Relaxed structures: Ti2Pt2NiCuZn2

One point defect at a time was put into Ti2Pt2NiCuZn2: Ni vacancy; Zn vacancy. The perfect cell has 32 atoms. Its lattice was held, and the atoms relaxed.

Ti2Pt2NiCuZn2 (P-4m2), relaxed in PBEsol:
{"group": "P-4m2", "cell": {"a": 4.237, "c": 6.111}, "sites": [["Cu", "1c", 0.5, 0.5, 0.5], ["Ni", "1a", 0, 0, 0], ["Pt", "1b", 0.5, 0.5, 0], ["Pt", "1d", 0, 0, 0.5], ["Ti", "2g", 0, 0.5, 0.2437], ["Zn", "2g", 0, 0.5, 0.7495]]}

A neutral Ni vacancy in Ti2Pt2NiCuZn2 (P-4m2), 32-atom cell, relaxed in PBEsol:
{"group": "I-4m2", "cell": {"a": 8.473, "c": 12.221}, "sites": [["Cu", "8h", 0.2483, 0.2517, 0.75], ["Ni", "2a", 0, 0, 0], ["Ni", "4f", 0, 0.5, 0.0002], ["Pt", "2c", 0, 0.5, 0.25], ["Pt", "2d", 0, 0.5, 0.75], ["Pt", "4e", 0, 0, 0.2496], ["Pt", "8g", 0.2474, 0.2474, 0], ["Ti", "8i", 0, 0.2441, 0.6181], ["Ti", "8i", 0, 0.251, 0.1235], ["Zn", "8i", 0, 0.2493, 0.3756], ["Zn", "8i", 0, 0.2514, 0.8738]]}

A neutral Ni vacancy in Ti2Pt2NiCuZn2 (P-4m2), 32-atom cell, relaxed in r2SCAN:
{"group": "I-4m2", "cell": {"a": 8.522, "c": 12.264}, "sites": [["Cu", "8h", 0.2484, 0.2516, 0.25], ["Ni", "2b", 0, 0, 0.5], ["Ni", "4f", 0, 0.5, 0.0004], ["Pt", "2c", 0, 0.5, 0.25], ["Pt", "2d", 0, 0.5, 0.75], ["Pt", "4e", 0, 0, 0.2504], ["Pt", "8g", 0.2477, 0.2477, 0.5], ["Ti", "8i", 0, 0.2447, 0.1185], ["Ti", "8i", 0, 0.2511, 0.6234], ["Zn", "8i", 0, 0.2498, 0.8753], ["Zn", "8i", 0, 0.2512, 0.3739]]}

A neutral Zn vacancy in Ti2Pt2NiCuZn2 (P-4m2), 32-atom cell, relaxed in PBEsol:
31
Lattice="0 8.4734 0 -8.4734 0 0 4.2367 4.2367 6.1106" pbc="T T T"
Pt -6.283 2.127 0.036
Pt -2.216 2.127 0.036
Ni -0.013 4.238 0.011
Ni -4.25 0.114 0.092
Ti -0.013 2.097 1.425
Ti -4.25 6.354 1.415
Zn -6.348 4.246 1.546
Zn -2.151 4.246 1.546
Ti -0.013 6.361 1.473
Zn -6.39 8.466 1.54
Zn -2.109 8.466 1.54
Ti -4.25 2.17 1.645
Cu -6.324 6.351 3.039
Cu -2.175 6.351 3.039
Pt -0.013 4.165 3.053
Pt -4.25 4.324 3.124
Pt -4.25 8.42 3.051
Pt -0.013 8.541 3.097
Cu -1.905 10.596 3.194
Cu 1.879 10.596 3.194
Zn -0.013 6.347 4.505
Zn -4.25 10.581 4.539
Ti -2.085 4.256 4.64
Ti 2.059 4.256 4.64
Ti -2.136 8.454 4.623
Ti 2.11 8.454 4.623
Zn -4.25 6.377 4.673
Pt -2.084 10.586 6.034
Pt 2.058 10.586 6.034
Ni -0.013 8.483 6.058
Ni -4.25 12.673 6.072
